Relaxed structures: MgZrPd2

Films of MgZrPd2 with (110) faces were cut to different thicknesses. Each has the bulk's composition, and bare surfaces. The in-plane lattice was held at the bulk's, and all atoms relaxed.

MgZrPd2 (Fm-3m), relaxed in r2SCAN+D3(BJ)-ATM (our DFT code):
{"group": "Fm-3m", "cell": {"a": 6.497}, "sites": [["Mg", "4a", 0, 0, 0], ["Pd", "8c", 0.25, 0.25, 0.25], ["Zr", "4b", 0, 0, 0.5]]}

MgZrPd2 (Fm-3m), relaxed in mBEEF (VASP):
{"group": "Fm-3m", "cell": {"a": 6.492}, "sites": [["Mg", "4a", 0, 0, 0], ["Pd", "8c", 0.25, 0.25, 0.25], ["Zr", "4b", 0, 0, 0.5]]}

The (110) surface of MgZrPd2 (Fm-3m), 4.6 Å film, relaxed in r2SCAN (our DFT code):
8
Lattice="4.6093 0 0 0 6.5186 0 0 0 15.2893" pbc="T T F"
Mg 2.305 3.259 6.314
Pd 0 1.576 6.649
Pd 0 4.943 6.649
Zr 2.305 0 6.659
Pd 2.305 1.683 8.64
Zr 0 3.259 8.63
Pd 2.305 4.835 8.64
Mg 0 0 8.975

The (110) surface of MgZrPd2 (Fm-3m), 4.6 Å film, relaxed in PBEsol (our DFT code):
8
Lattice="4.5783 0 0 0 6.4748 0 0 0 15.2893" pbc="T T F"
Mg 2.289 3.237 6.309
Zr 2.289 0 6.648
Pd 0 1.56 6.669
Pd 0 4.915 6.669
Pd 2.289 1.678 8.621
Zr 0 3.237 8.641
Pd 2.289 4.797 8.621
Mg 0 0 8.98

The (110) surface of MgZrPd2 (Fm-3m), 4.6 Å film, relaxed in r2SCAN+D3(BJ)-ATM (our DFT code):
8
Lattice="4.5943 0 0 0 6.4973 0 0 0 15.2893" pbc="T T F"
Mg 2.297 3.249 6.323
Zr 2.297 0 6.642
Pd 0 1.582 6.651
Pd 0 4.915 6.651
Pd 2.297 1.667 8.638
Zr 0 3.249 8.647
Pd 2.297 4.831 8.638
Mg 0 0 8.966

The (110) surface of MgZrPd2 (Fm-3m), 4.6 Å film, relaxed in mBEEF (VASP):
8
Lattice="4.5904 0 0 0 6.4918 0 0 0 15.2893" pbc="T T F"
Mg 2.295 3.246 6.382
Zr 2.295 0 6.638
Pd 0 1.597 6.646
Pd 0 4.895 6.646
Pd 2.295 1.649 8.644
Pd 2.295 4.843 8.644
Zr 0 3.246 8.651
Mg 0 0 8.908

The (110) surface of MgZrPd2 (Fm-3m), 6.9 Å film, relaxed in r2SCAN (our DFT code):
12
Lattice="4.6093 0 0 0 6.5186 0 0 0 17.5786" pbc="T T F"
Mg 2.305 3.259 6.338
Zr 2.305 0 6.579
Pd 0 1.619 6.656
Pd 0 4.9 6.656
Mg 0 0 8.789
Pd 2.305 1.649 8.789
Zr 0 3.259 8.789
Pd 2.305 4.869 8.789
Pd 0 1.619 10.923
Pd 0 4.9 10.923
Zr 2.305 0 10.999
Mg 2.305 3.259 11.241

The (110) surface of MgZrPd2 (Fm-3m), 6.9 Å film, relaxed in PBEsol (our DFT code):
12
Lattice="4.5783 0 0 0 6.4748 0 0 0 17.5786" pbc="T T F"
Mg 2.289 3.237 6.341
Zr 2.289 0 6.598
Pd 0 1.605 6.665
Pd 0 4.869 6.665
Mg 0 0 8.789
Pd 2.289 1.645 8.789
Zr 0 3.237 8.789
Pd 2.289 4.83 8.789
Pd 0 1.605 10.913
Pd 0 4.869 10.913
Zr 2.289 0 10.98
Mg 2.289 3.237 11.237

The (110) surface of MgZrPd2 (Fm-3m), 6.9 Å film, relaxed in r2SCAN+D3(BJ)-ATM (our DFT code):
12
Lattice="4.5943 0 0 0 6.4973 0 0 0 17.5786" pbc="T T F"
Mg 2.297 3.249 6.347
Zr 2.297 0 6.573
Pd 0 1.616 6.657
Pd 0 4.881 6.657
Mg 0 0 8.789
Pd 2.297 1.636 8.789
Zr 0 3.249 8.789
Pd 2.297 4.861 8.789
Pd 0 1.616 10.921
Pd 0 4.881 10.921
Zr 2.297 0 11.006
Mg 2.297 3.249 11.232

The (110) surface of MgZrPd2 (Fm-3m), 6.9 Å film, relaxed in mBEEF (VASP):
12
Lattice="4.5904 0 0 0 6.4918 0 0 0 17.5786" pbc="T T F"
Mg 2.295 3.246 6.4
Zr 2.295 0 6.576
Pd 0 1.612 6.653
Pd 0 4.88 6.653
Mg 0 0 8.789
Pd 2.295 1.615 8.789
Zr 0 3.246 8.789
Pd 2.295 4.877 8.789
Pd 0 1.612 10.926
Pd 0 4.88 10.926
Zr 2.295 0 11.002
Mg 2.295 3.246 11.178

The (110) surface of MgZrPd2 (Fm-3m), 9.2 Å film, relaxed in r2SCAN (our DFT code):
16
Lattice="4.6093 0 0 0 6.5186 0 0 0 19.8679" pbc="T T F"
Mg 2.305 3.259 6.376
Zr 2.305 0 6.596
Pd 0 1.598 6.649
Pd 0 4.921 6.649
Mg 0 0 8.811
Pd 2.305 1.629 8.783
Zr 0 3.259 8.754
Pd 2.305 4.89 8.783
Zr 2.305 0 11.114
Pd 0 1.631 11.085
Mg 2.305 3.259 11.057
Pd 0 4.888 11.085
Pd 2.305 1.661 13.219
Pd 2.305 4.857 13.219
Zr 0 3.259 13.272
Mg 0 0 13.492

The (110) surface of MgZrPd2 (Fm-3m), 9.2 Å film, relaxed in PBEsol (our DFT code):
16
Lattice="4.5783 0 0 0 6.4748 0 0 0 19.8679" pbc="T T F"
Mg 2.289 3.237 6.384
Zr 2.289 0 6.61
Pd 0 1.585 6.676
Pd 0 4.89 6.676
Mg 0 0 8.827
Pd 2.289 1.624 8.777
Zr 0 3.237 8.773
Pd 2.289 4.85 8.777
Mg 2.289 3.237 11.041
Zr 2.289 0 11.095
Pd 0 1.613 11.091
Pd 0 4.862 11.091
Pd 2.289 1.653 13.192
Pd 2.289 4.822 13.192
Zr 0 3.237 13.258
Mg 0 0 13.484

The (110) surface of MgZrPd2 (Fm-3m), 9.2 Å film, relaxed in r2SCAN+D3(BJ)-ATM (our DFT code):
16
Lattice="4.5943 0 0 0 6.4973 0 0 0 19.8679" pbc="T T F"
Mg 2.297 3.249 6.385
Zr 2.297 0 6.588
Pd 0 1.596 6.657
Pd 0 4.901 6.657
Mg 0 0 8.814
Pd 2.297 1.621 8.783
Zr 0 3.249 8.764
Pd 2.297 4.876 8.783
Zr 2.297 0 11.104
Pd 0 1.628 11.085
Mg 2.297 3.249 11.054
Pd 0 4.869 11.085
Pd 2.297 1.652 13.211
Pd 2.297 4.845 13.211
Zr 0 3.249 13.28
Mg 0 0 13.483

The (110) surface of MgZrPd2 (Fm-3m), 9.2 Å film, relaxed in mBEEF (VASP):
16
Lattice="4.5904 0 0 0 6.4918 0 0 0 19.8679" pbc="T T F"
Mg 2.295 3.246 6.428
Zr 2.295 0 6.605
Pd 0 1.594 6.643
Pd 0 4.897 6.643
Mg 0 0 8.809
Pd 2.295 1.612 8.785
Zr 0 3.246 8.754
Pd 2.295 4.88 8.785
Zr 2.295 0 11.114
Pd 0 1.634 11.083
Mg 2.295 3.246 11.059
Pd 0 4.858 11.083
Pd 2.295 1.652 13.225
Pd 2.295 4.84 13.225
Zr 0 3.246 13.263
Mg 0 0 13.44

The (110) surface of MgZrPd2 (Fm-3m), 11.4 Å film, relaxed in r2SCAN (our DFT code):
20
Lattice="4.6093 0 0 0 6.5186 0 0 0 22.1572" pbc="T T F"
Mg 2.305 3.259 6.368
Zr 2.305 0 6.57
Pd 0 1.593 6.645
Pd 0 4.925 6.645
Mg 0 0 8.823
Pd 2.305 1.626 8.761
Zr 0 3.259 8.752
Pd 2.305 4.893 8.761
Zr 2.305 0 11.079
Pd 0 1.669 11.079
Mg 2.305 3.259 11.079
Pd 0 4.849 11.079
Mg 0 0 13.335
Pd 2.305 1.626 13.396
Zr 0 3.259 13.405
Pd 2.305 4.893 13.396
Pd 0 1.593 15.512
Pd 0 4.925 15.512
Zr 2.305 0 15.587
Mg 2.305 3.259 15.789

The (110) surface of MgZrPd2 (Fm-3m), 11.4 Å film, relaxed in PBEsol (our DFT code):
20
Lattice="4.5783 0 0 0 6.4748 0 0 0 22.1572" pbc="T T F"
Mg 2.289 3.237 6.385
Zr 2.289 0 6.599
Pd 0 1.577 6.675
Pd 0 4.898 6.675
Mg 0 0 8.846
Pd 2.289 1.621 8.772
Zr 0 3.237 8.769
Pd 2.289 4.853 8.772
Zr 2.289 0 11.079
Pd 0 1.657 11.079
Mg 2.289 3.237 11.079
Pd 0 4.818 11.079
Mg 0 0 13.312
Pd 2.289 1.621 13.385
Zr 0 3.237 13.388
Pd 2.289 4.853 13.385
Pd 0 1.577 15.482
Pd 0 4.898 15.482
Zr 2.289 0 15.558
Mg 2.289 3.237 15.772

The (110) surface of MgZrPd2 (Fm-3m), 11.4 Å film, relaxed in r2SCAN+D3(BJ)-ATM (our DFT code):
20
Lattice="4.5943 0 0 0 6.4973 0 0 0 22.1572" pbc="T T F"
Mg 2.297 3.249 6.381
Zr 2.297 0 6.57
Pd 0 1.593 6.656
Pd 0 4.905 6.656
Mg 0 0 8.826
Pd 2.297 1.619 8.769
Zr 0 3.249 8.764
Pd 2.297 4.879 8.769
Zr 2.297 0 11.079
Pd 0 1.658 11.079
Mg 2.297 3.249 11.079
Pd 0 4.839 11.079
Mg 0 0 13.331
Pd 2.297 1.619 13.388
Zr 0 3.249 13.393
Pd 2.297 4.879 13.388
Pd 0 1.593 15.502
Pd 0 4.905 15.502
Zr 2.297 0 15.587
Mg 2.297 3.249 15.776

The (110) surface of MgZrPd2 (Fm-3m), 11.4 Å film, relaxed in mBEEF (VASP):
20
Lattice="4.5904 0 0 0 6.4918 0 0 0 22.1572" pbc="T T F"
Mg 2.295 3.246 6.427
Zr 2.295 0 6.59
Pd 0 1.595 6.646
Pd 0 4.897 6.646
Mg 0 0 8.82
Pd 2.295 1.608 8.772
Zr 0 3.246 8.764
Pd 2.295 4.884 8.772
Zr 2.295 0 11.079
Pd 0 1.659 11.079
Mg 2.295 3.246 11.079
Pd 0 4.833 11.079
Mg 0 0 13.338
Pd 2.295 1.608 13.385
Zr 0 3.246 13.394
Pd 2.295 4.884 13.385
Pd 0 1.595 15.511
Pd 0 4.897 15.511
Zr 2.295 0 15.567
Mg 2.295 3.246 15.731
